Relaxed structures: TaMoCN

The amount of O in TaMoCN was varied, by putting it in place of one N atom (next to 6 Mo) in cells of 32 and 16 atoms. In each cell the atoms and the lattice relaxed.

O substituting for N (next to 6 Mo) in TaMoCN (P3m1), 12.5% O, relaxed in PBE:
{"group": "P3m1", "cell": {"a": 5.902, "c": 11.522}, "sites": [["C", "1a", 0, 0, 0.3635], ["C", "1b", "1/3", "2/3", 0.6267], ["C", "3d", 0.0038, 0.5019, 0.3659], ["C", "3d", 0.3344, 0.1672, 0.6264], ["Mo", "1c", "2/3", "1/3", 0.0017], ["Mo", "1c", "2/3", "1/3", 0.2472], ["Mo", "3d", 0.1683, 0.3366, 0.2493], ["Mo", "3d", 0.1812, 0.3623, 0.0005], ["N", "1b", "1/3", "2/3", 0.8759], ["N", "3d", 0.0025, 0.5013, 0.1296], ["N", "3d", 0.3343, 0.1671, 0.8821], ["O", "1a", 0, 0, 0.1178], ["Ta", "1c", "2/3", "1/3", 0.4993], ["Ta", "1c", "2/3", "1/3", 0.752], ["Ta", "3d", 0.1655, 0.331, 0.7517], ["Ta", "3d", 0.1667, 0.3334, 0.4997]]}

O substituting for N (next to 6 Mo) in TaMoCN (P3m1), 25% O, relaxed in PBE:
16
Lattice="1.4708 -2.5475 0 -2.9416 0 0 0 0 -23.2896" pbc="T T T"
Mo 0 0 -23.152
N -1.471 -0.849 -21.817
Ta 0 0 -20.297
C -1.471 -0.849 -18.858
Ta 0 0 -17.389
C 0 -1.698 -15.85
Mo 0 0 -14.495
N 0 -1.698 -13.121
Mo 0 0 -11.677
N -1.471 -0.849 -10.279
Ta 0 0 -8.804
C -1.471 -0.849 -7.352
Ta 0 0 -5.891
C 0 -1.698 -4.328
Mo 0 0 -3.009
O 0 -1.698 -1.643
